Relaxed structures from a DFT study of P on N's site in Si3N4 (P63/m)

They can include metastable forms and reference structures, such as a clean host or a free molecule. Learned potentials proposed many of the starting structures, and made any amorphous part.

A periodic cell (N47PSi36, charge +1, net moment 1 μB), relaxed in DD-RSH-CAM:
84
Lattice="3.8028 -6.5866 5.8122 -7.6055 0 5.8122 -3.8028 -6.5866 -5.8122" pbc="T T T"
N -2.772 -8.764 -2.173
N -6.166 -6.392 -2.171
N -2.413 -4.589 -2.098
N -1.155 -10.91 -0.78
N -8.941 -6.832 -0.77
Si -3.578 -9.302 -0.743
N -5.13 -8.543 -0.712
N -1.465 -6.746 -0.727
Si -6.158 -5.437 -0.723
Si -1.583 -5.019 -0.661
N -4.778 -4.41 -0.711
N -1.363 -1.961 -0.732
Si -0.755 -10.147 0.729
N -2.644 -8.907 0.733
N -7.572 -8.778 0.73
N -0.064 -8.606 0.735
Si -5.986 -8.102 0.728
Si -8.943 -7.735 0.726
Si -1.425 -7.6 0.744
N -6.161 -6.377 0.733
Si -3.987 -3.899 0.738
N -3.784 -2.191 0.714
Si -2.194 -1.514 0.725
N -2.4 -4.574 0.772
Si -2.464 -12.041 2.197
N -3.843 -11.007 2.165
N -1.156 -10.908 2.238
Si -3.585 -9.305 2.201
N -5.14 -8.547 2.175
N -8.949 -6.826 2.224
N -1.476 -6.74 2.211
Si -6.16 -5.437 2.188
Si 1.4 -5.412 2.177
Si -1.576 -5.015 2.216
N -7.535 -4.393 2.229
N -4.784 -4.408 2.183
N 0.022 -4.373 2.19
Si -7.384 -2.67 2.18
Si 0.236 -2.658 2.173
N -1.35 -1.962 2.175
Si -9.061 -5.123 2.399
N -6.239 -11.241 3.537
Si -7.816 -10.498 3.626
Si -0.209 -10.481 3.64
N -2.791 -8.759 3.636
N -0.003 -8.769 3.615
Si -5.991 -8.106 3.636
Si 1.594 -8.11 3.629
Si -1.392 -7.737 3.632
N -6.165 -6.382 3.643
N 1.417 -6.385 3.615
N -2.417 -4.589 3.648
Si -3.995 -3.905 3.635
N -6.58 -2.167 3.625
N -3.766 -2.203 3.615
Si -2.177 -1.527 3.635
Si -5.154 -1.193 3.599
N -7.578 -8.789 3.667
Si -8.97 -7.767 3.668
Si -5.259 -11.722 4.858
N -3.735 -10.982 5.032
Si -3.582 -9.261 5.088
N -5.185 -8.583 5.101
N -1.413 -6.804 5.08
Si 1.337 -5.453 5.065
Si -6.205 -5.412 5.086
Si -1.611 -5.084 5.075
N -7.59 -4.376 5.102
N -4.821 -4.381 5.076
N -0.031 -4.413 5.09
Si -7.377 -2.655 5.086
P -6.415 -11.158 6.533
N -2.776 -8.779 6.537
Si -6.019 -8.074 6.54
Si -1.369 -7.762 6.522
N -6.165 -6.354 6.537
N 1.417 -6.375 6.537
N -2.454 -4.637 6.5
Si -4.013 -3.9 6.528
N -6.563 -2.142 6.535
Si -1.621 -5.104 7.913
N -5.188 -8.579 7.979
N -1.392 -6.817 7.967
N -4.816 -4.386 7.982

A periodic cell (N47PSi36), relaxed in DD-RSH-CAM:
84
Lattice="3.8028 -6.5866 5.8122 -7.6055 0 5.8122 -3.8028 -6.5866 -5.8122" pbc="T T T"
N -2.781 -8.734 -2.178
N -6.167 -6.377 -2.185
N -2.426 -4.613 -2.114
N -1.194 -10.85 -0.79
N -8.829 -6.861 -0.793
Si -3.589 -9.266 -0.737
N -5.161 -8.541 -0.73
N -1.418 -6.766 -0.719
Si -6.19 -5.432 -0.727
Si -1.583 -5.042 -0.681
N -4.8 -4.402 -0.712
N -1.357 -1.948 -0.731
Si -0.53 -10.287 0.727
N -7.568 -8.798 0.724
N -2.77 -8.776 0.731
N -0.045 -8.669 0.741
Si -5.994 -8.102 0.725
Si -8.923 -7.735 0.725
Si -1.427 -7.66 0.743
N -6.165 -6.376 0.727
Si -3.993 -3.904 0.733
N -3.78 -2.192 0.709
Si -2.194 -1.494 0.721
N -2.409 -4.599 0.76
Si -2.468 -12.005 2.192
N -3.854 -10.985 2.165
N -1.194 -10.84 2.248
Si -3.598 -9.275 2.189
N -5.168 -8.547 2.182
N -8.831 -6.851 2.243
N -1.434 -6.759 2.202
Si -6.195 -5.437 2.183
Si 1.393 -5.41 2.176
Si -1.574 -5.037 2.203
N -7.571 -4.387 2.209
N -4.803 -4.412 2.176
N 0.017 -4.366 2.186
Si -7.392 -2.67 2.18
Si 0.237 -2.645 2.172
N -1.351 -1.951 2.166
Si -9.112 -5.135 2.328
N -6.25 -11.263 3.561
Si -7.818 -10.506 3.632
Si -0.216 -10.478 3.639
N 0.005 -8.766 3.631
N -2.805 -8.74 3.638
Si -5.999 -8.105 3.64
Si 1.596 -8.096 3.632
Si -1.389 -7.741 3.631
N -6.166 -6.378 3.644
N 1.413 -6.37 3.623
N -2.424 -4.621 3.638
Si -3.997 -3.923 3.625
N -6.574 -2.166 3.623
N -3.758 -2.228 3.583
Si -2.186 -1.517 3.622
Si -5.132 -1.203 3.592
N -7.568 -8.809 3.679
Si -8.944 -7.776 3.671
Si -5.309 -11.736 4.932
N -3.771 -10.977 5.051
Si -3.595 -9.26 5.088
N -5.187 -8.574 5.104
N -1.404 -6.802 5.08
Si -6.213 -5.415 5.086
Si 1.33 -5.417 5.068
Si -1.612 -5.083 5.078
N -7.595 -4.372 5.099
N -4.82 -4.391 5.074
N -0.044 -4.388 5.088
Si -7.373 -2.65 5.086
P -6.674 -11.782 6.538
N -2.78 -8.772 6.536
Si -6.024 -8.086 6.543
Si -1.368 -7.761 6.52
N -6.177 -6.359 6.539
N 1.406 -6.353 6.535
N -2.457 -4.656 6.508
Si -4.011 -3.91 6.528
N -6.549 -2.147 6.534
Si -1.621 -5.104 7.935
N -5.186 -8.565 7.986
N -1.382 -6.819 7.965
N -4.819 -4.39 7.98

A periodic cell (N47PSi36, charge -1, net moment 1 μB), relaxed in DD-RSH-CAM:
84
Lattice="3.8028 -6.5866 5.8122 -7.6055 0 5.8122 -3.8028 -6.5866 -5.8122" pbc="T T T"
N -2.788 -8.739 -2.162
N -6.146 -6.377 -2.195
N -2.422 -4.594 -2.086
N -8.75 -6.861 -0.919
N -1.166 -10.874 -0.776
Si -3.608 -9.261 -0.727
N -5.188 -8.549 -0.728
N -1.428 -6.777 -0.667
Si -6.203 -5.434 -0.734
Si -1.582 -5.053 -0.666
N -4.809 -4.402 -0.714
N -1.355 -1.948 -0.735
Si -0.389 -10.369 0.728
N -2.813 -8.754 0.739
N -7.626 -8.733 0.724
Si -6.039 -8.097 0.725
Si -9.007 -7.576 0.725
N -6.166 -6.367 0.725
Si -3.999 -3.909 0.731
N -3.784 -2.195 0.693
Si -2.193 -1.498 0.718
N -0.051 -8.688 0.757
Si -1.438 -7.692 0.769
N -2.412 -4.598 0.771
Si -2.449 -12 2.185
N -3.85 -10.99 2.158
N -1.163 -10.855 2.237
Si -3.62 -9.275 2.185
N -5.194 -8.554 2.181
N -1.439 -6.766 2.213
Si -6.212 -5.44 2.185
Si 1.396 -5.406 2.178
Si -1.575 -5.044 2.207
N -7.584 -4.387 2.21
N -4.813 -4.418 2.172
N 0.013 -4.37 2.193
Si -7.402 -2.677 2.174
Si 0.245 -2.645 2.169
N -1.349 -1.953 2.163
N -8.751 -6.849 2.371
Si -9.116 -5.171 2.366
N -6.246 -11.249 3.533
N -3.754 -2.243 3.533
Si -5.123 -1.213 3.533
Si -7.814 -10.516 3.639
Si -0.214 -10.483 3.639
N -0.003 -8.765 3.638
N -2.818 -8.744 3.634
Si -6.01 -8.109 3.645
Si 1.591 -8.098 3.633
Si -1.399 -7.745 3.631
N 1.413 -6.369 3.624
N -2.431 -4.627 3.636
Si -4.002 -3.928 3.617
N -6.576 -2.17 3.609
Si -2.192 -1.518 3.615
N -7.566 -8.827 3.72
Si -8.935 -7.791 3.73
N -6.142 -6.378 3.652
Si -5.311 -11.774 4.893
N -3.783 -10.979 5.042
Si -3.608 -9.27 5.084
N -5.193 -8.574 5.109
N -1.421 -6.797 5.069
Si -6.207 -5.414 5.089
Si 1.341 -5.412 5.072
Si -1.621 -5.074 5.078
N -7.594 -4.379 5.099
N -4.825 -4.375 5.072
N -0.045 -4.39 5.089
Si -7.364 -2.652 5.088
P -6.62 -12.025 6.538
N -2.786 -8.783 6.527
Si -6.039 -8.089 6.545
Si -1.378 -7.767 6.492
N -6.173 -6.359 6.542
N 1.401 -6.357 6.532
N -2.472 -4.615 6.497
Si -4.036 -3.844 6.528
N -6.551 -2.166 6.533
N -1.402 -6.819 7.911
Si -1.626 -5.098 7.914
N -5.193 -8.565 7.985
N -4.825 -4.379 7.981

A periodic cell (N47PSi36, charge -2), relaxed in DD-RSH-CAM:
84
Lattice="3.8028 -6.5866 5.8122 -7.6055 0 5.8122 -3.8028 -6.5866 -5.8122" pbc="T T T"
N -2.799 -8.694 -2.185
N -6.17 -6.346 -2.249
N -2.397 -4.604 -2.07
Si -3.969 -3.854 -2.053
N -1.133 -10.787 -1.015
N -8.863 -6.845 -0.802
Si -6.2 -5.431 -0.786
Si -3.606 -9.252 -0.743
N -5.176 -8.515 -0.745
N -1.4 -6.769 -0.715
Si -1.556 -5.05 -0.662
N -1.362 -2.001 -0.724
N -4.792 -4.433 -0.642
Si -0.886 -10.405 0.728
N -7.581 -8.782 0.694
N -0.131 -8.758 0.741
N -2.81 -8.722 0.727
Si -6.005 -8.081 0.709
Si -8.944 -7.711 0.718
Si -1.421 -7.674 0.748
N -6.2 -6.361 0.712
N -3.817 -2.261 0.741
Si -2.229 -1.579 0.724
N -2.394 -4.616 0.782
Si -4.002 -3.959 0.779
Si -2.35 -11.88 1.989
N -3.84 -10.963 2.153
Si -3.606 -9.267 2.186
N -5.171 -8.52 2.171
N -8.856 -6.826 2.234
N -1.423 -6.764 2.213
Si -6.234 -5.436 2.18
Si 1.424 -5.43 2.219
Si -1.546 -5.042 2.219
N -7.607 -4.382 2.209
N -4.815 -4.448 2.209
N 0.041 -4.374 2.19
Si -7.43 -2.663 2.18
Si 0.235 -2.652 2.177
N -1.368 -2.007 2.17
Si -9.175 -5.112 2.311
N -1.134 -10.776 2.474
N -6.216 -11.242 3.515
Si -7.769 -10.475 3.511
N -7.558 -8.771 3.592
N -2.834 -8.706 3.648
Si -6 -8.09 3.631
Si -1.387 -7.74 3.648
N -6.18 -6.37 3.649
N -2.417 -4.627 3.64
Si -3.99 -3.928 3.626
N -6.588 -2.166 3.62
N -3.768 -2.227 3.585
Si -2.198 -1.464 3.599
Si -5.14 -1.194 3.586
N 0.024 -8.725 3.717
Si 1.6 -8.034 3.665
Si -8.944 -7.764 3.66
N 1.457 -6.331 3.68
Si -5.356 -11.713 4.937
N -3.794 -10.973 5.051
Si -3.623 -9.257 5.089
N -5.226 -8.583 5.108
N -1.428 -6.802 5.094
Si -6.206 -5.441 5.112
Si -1.575 -5.078 5.075
N -7.57 -4.381 5.121
N -4.812 -4.412 5.06
N -0.037 -4.365 5.073
Si -7.375 -2.659 5.09
Si 1.447 -5.292 5.259
P -6.761 -11.701 6.529
N -2.807 -8.768 6.54
Si -1.369 -7.777 6.522
N 1.331 -6.501 6.527
N -2.433 -4.635 6.493
Si -3.992 -3.904 6.484
N -6.555 -2.145 6.534
Si -6.121 -8.157 6.555
N -6.205 -6.4 6.558
Si -1.573 -5.097 7.914
N -4.799 -4.395 7.893
N -5.225 -8.572 7.998
N -1.405 -6.825 7.956

A periodic cell (N47PSi36, charge -3, net moment 1 μB), relaxed in DD-RSH-CAM:
84
Lattice="3.8028 -6.5866 5.8122 -7.6055 0 5.8122 -3.8028 -6.5866 -5.8122" pbc="T T T"
N -2.782 -8.713 -2.194
N -6.156 -6.37 -2.195
N -2.459 -4.659 -2.2
N -8.72 -6.876 -0.793
Si -1.6 -5.07 -0.78
N -1.166 -10.786 -0.748
Si -3.572 -9.242 -0.736
N -5.165 -8.535 -0.735
N -1.398 -6.791 -0.726
Si -6.233 -5.411 -0.732
N -4.816 -4.388 -0.712
N -1.373 -1.985 -0.725
P -11.015 -6.084 0.532
N -7.567 -8.799 0.728
N -2.817 -8.714 0.731
N -0.013 -8.747 0.736
Si -6.006 -8.087 0.727
Si -8.95 -7.705 0.731
Si -1.381 -7.739 0.72
N -6.164 -6.362 0.726
N -2.412 -4.625 0.723
Si -3.999 -3.911 0.727
N -3.777 -2.187 0.723
Si -2.186 -1.467 0.719
Si -0.104 -10.55 0.826
Si -9.374 -5.033 1.906
Si -2.445 -11.964 2.194
Si -5.419 -11.668 2.227
N -3.848 -10.96 2.183
Si -3.591 -9.254 2.188
N -5.169 -8.532 2.186
N -8.805 -6.803 2.212
N -1.412 -6.788 2.183
Si -6.283 -5.407 2.181
Si 1.405 -5.418 2.191
Si -1.577 -5.069 2.173
N -7.629 -4.361 2.191
N -4.818 -4.42 2.176
N 0.01 -4.386 2.197
Si -7.397 -2.678 2.189
Si 0.246 -2.668 2.169
N -1.347 -1.957 2.161
N -1.174 -10.821 2.255
Si -0.2 -10.486 3.624
N -2.806 -8.721 3.644
Si -6.001 -8.091 3.645
Si 1.603 -8.079 3.645
Si -8.931 -7.728 3.619
Si -1.38 -7.741 3.633
N -6.169 -6.364 3.643
N -2.421 -4.646 3.633
Si -3.999 -3.94 3.62
N -6.559 -2.171 3.641
N -3.749 -2.244 3.573
Si -2.186 -1.506 3.618
Si -5.116 -1.193 3.617
N -6.242 -11.245 3.675
Si -7.809 -10.497 3.684
N -7.567 -8.789 3.65
N 0.014 -8.755 3.652
N 1.409 -6.35 3.657
N -3.798 -10.973 5.044
Si -3.599 -9.279 5.094
N -5.164 -8.526 5.102
N -1.41 -6.793 5.086
Si -6.221 -5.423 5.093
Si 1.381 -5.359 5.096
Si -1.598 -5.072 5.102
N -7.606 -4.386 5.085
N -4.802 -4.416 5.085
N -0.035 -4.363 5.086
Si -7.37 -2.67 5.093
Si -5.445 -11.772 5.243
N -2.777 -8.752 6.542
Si -1.366 -7.746 6.537
N -6.186 -6.367 6.55
N 1.298 -6.336 6.546
N -6.486 -2.294 6.54
Si -6.029 -8.123 6.559
N -2.439 -4.65 6.554
Si -4.005 -3.903 6.552
N -5.139 -8.468 8.015
N -1.394 -6.808 7.99
N -4.802 -4.406 8.005

A periodic cell (N47PSi36, charge -4), relaxed in DD-RSH-CAM:
84
Lattice="3.8028 -6.5866 5.8122 -7.6055 0 5.8122 -3.8028 -6.5866 -5.8122" pbc="T T T"
N -2.822 -8.558 -2.255
Si -5.928 -8.122 -2.126
N -6.159 -6.398 -2.137
N -2.401 -4.653 -2.082
Si -3.957 -3.937 -2.082
N -1.585 -10.452 -1.059
Si -3.22 -9.472 -0.79
N -8.787 -6.842 -0.776
N -5.079 -8.602 -0.716
N -1.332 -6.791 -0.69
Si -6.217 -5.415 -0.705
Si -1.56 -5.072 -0.693
N -1.367 -1.954 -0.695
N -4.783 -4.422 -0.635
N -7.545 -8.774 0.729
Si -5.933 -8.107 0.695
Si -1.319 -7.777 0.744
Si -8.918 -7.693 0.717
N 0.066 -8.797 0.775
N -2.74 -8.741 0.756
N -6.168 -6.37 0.751
N -2.382 -4.624 0.791
Si -3.975 -3.929 0.781
N -3.792 -2.21 0.754
Si -2.222 -1.483 0.766
Si 0.052 -10.564 1.148
Si -9.319 -4.942 1.916
N -8.948 -6.717 2.146
Si -2.457 -11.999 2.246
Si -5.415 -11.622 2.223
N -3.828 -10.954 2.198
Si -3.561 -9.251 2.178
N -5.132 -8.509 2.188
N -1.343 -6.795 2.199
Si -6.26 -5.403 2.191
Si 1.434 -5.386 2.226
Si -1.528 -5.067 2.222
N -4.805 -4.418 2.216
N -7.606 -4.338 2.2
N 0.045 -4.344 2.217
Si -7.369 -2.657 2.195
Si 0.242 -2.606 2.166
N -1.366 -1.976 2.176
N -1.16 -10.879 2.396
N -6.222 -11.095 3.63
N -7.579 -8.689 3.595
N -2.784 -8.71 3.642
Si -5.988 -8.077 3.631
Si -8.966 -7.644 3.593
N 1.428 -6.381 3.632
Si -3.969 -3.927 3.645
N -6.55 -2.159 3.648
N -3.734 -2.229 3.606
Si -5.105 -1.172 3.63
Si -7.863 -10.399 3.675
N 0.033 -8.784 3.685
Si 1.61 -8.084 3.652
Si -1.351 -7.752 3.651
N -6.165 -6.343 3.656
N -2.404 -4.662 3.657
N -3.749 -10.957 5.017
Si -3.571 -9.273 5.084
N -5.149 -8.518 5.102
N -1.421 -6.818 5.101
Si -6.197 -5.401 5.108
Si 1.571 -5.41 5.128
Si -1.562 -5.088 5.124
N -0.006 -4.49 5.134
N -7.574 -4.363 5.126
N -4.786 -4.395 5.093
Si -7.37 -2.643 5.1
Si -5.461 -11.717 5.234
P -7.587 -12.37 5.818
N -2.77 -8.742 6.549
N -2.431 -4.651 6.548
Si -3.973 -3.89 6.546
N -6.522 -2.174 6.524
Si -5.985 -8.076 6.56
Si -1.357 -7.734 6.557
N 1.236 -6.386 6.634
N -6.161 -6.344 6.562
N -5.13 -8.5 8.012
N -1.413 -6.787 8.011
N -4.782 -4.374 7.966
